Crystal record: Ca2BrCl3 (Pm)

Ca2BrCl3 was derived from CaBr2 (Pnnm) by replacing 75% of the Br by Cl in an ordered pattern.

Structure relaxed by PBEsol in the program VASP. Also run on that structure: MS2 (GPAW). Relaxed separately: the machine-learned potential PET-OMat-S.

Computing times, on virtual CPUs of a shared AMD EPYC server
Method | k-points | One run
PBEsol (VASP) | 4×4×6 | not given
MS2 (GPAW) | 4×4×6 | 6.9 min on 2 CPUs
PET-OMat-S | n/a | under 1 s on 1 CPU
One run is the wall time to compute the 6-atom cell from scratch, at fixed geometry with those k-points, plus any analysis of its bands, orbitals and charges, which differs between methods.

The formation energy's elemental references include the Br2 molecule.

The crystal is monoclinic (Pm). Its primitive cell in POSCAR format:
Ca2BrCl3
1.0
6.2744 0.1214 0
0.1243 6.5298 0
0 0 4.1701
Ca Cl Br
2 3 1
Direct
0.0043 0.0098 0
0.4863 0.4926 0.5
0.2709 0.3312 0
0.7718 0.1665 0.5
0.2294 0.8391 0.5
0.7373 0.6608 0

At 0 K, PBEsol finds no imaginary vibration at the zone centre.

Band gap (eV): PBEsol gives 4.82, MS2 gives 5.55
Formation energy (eV/atom): PBEsol gives −2.375, PET-OMat-S gives −2.485
Volume per atom (Å³): PBEsol gives 28.46, PET-OMat-S gives 30.38
Mean static permittivity: PBEsol gives 7.3
Bulk modulus (GPa): PBEsol gives 22, PET-OMat-S gives 30
Harmonic-mean electron mass (m_e): PBEsol gives 0.799
Harmonic-mean hole mass (m_e): PBEsol gives 1.62
Mean electronic permittivity: PBEsol gives 3.00
Shear modulus (GPa): PBEsol gives 12, PET-OMat-S gives 12
Debye temperature from elasticity (K): PBEsol gives 232, PET-OMat-S gives 238

In PBEsol the gap is direct; the valence edge is mainly Br p and Cl p; the conduction edge is mainly Ca d.